Computed properties of HfCrTiN3 (P3m1)

HfCrTiN3 was built from HfZrTiN3 (P3m1; itself made from HfN by substitution) by replacing Zr by Cr.

Structure relaxed by PBEsol in the program VASP. Relaxed separately: the machine-learned potential MACE-MPA-0.

Computing times, on virtual CPUs of a shared server
Method | k-points | One run
PBEsol (VASP) | 14×14×5 | 3 min on 2 CPUs
SCAN (VASP) | 14×14×5 | 17 min on 6 CPUs
MACE-MPA-0 | n/a | under 1 s on 1 CPU
One run is the wall time to compute the 6-atom cell from scratch, at fixed geometry with those k-points, plus any analysis of its bands, orbitals and charges, which differs between methods.

The density of states is a broadened average over interpolated bands, and can be 20% or more from the value at the Fermi level itself. Bulk HfCrTiN3 was computed with parallel spins. At its relaxed geometry under PBEsol, the lower of two antiparallel starts ends about 30 meV per magnetic atom lower, so the moment, gap and stability given are not the ground state's.

Formation energy (eV/atom): PBEsol gives −1.476, MACE-MPA-0 gives −1.343
Spin moment per atom (μB): PBEsol gives 0.30
Volume per atom (Å³): PBEsol gives 9.68, MACE-MPA-0 gives 9.78
Bulk modulus (GPa): MACE-MPA-0 gives 245
Density of states at E_F (states/eV per atom): PBEsol gives 0.37

It has no band gap in PBEsol, and the states at the Fermi level are mainly Ti d and Cr d.

At 0 K, MACE-MPA-0 finds no imaginary vibration in a supercell of 24 atoms.

The crystal is trigonal (P3m1). Its primitive cell in extended XYZ format, in Å:
6
Lattice="-3.0652 0 0 1.5326 2.6545 0 0 0 -7.1393" pbc="T T T"
N 0 1.77 -1.053
N 0 0 -3.641
N -1.533 0.885 -6.031
Ti 0 1.77 -4.882
Cr 0 0 -7.055
Hf -1.533 0.885 -2.325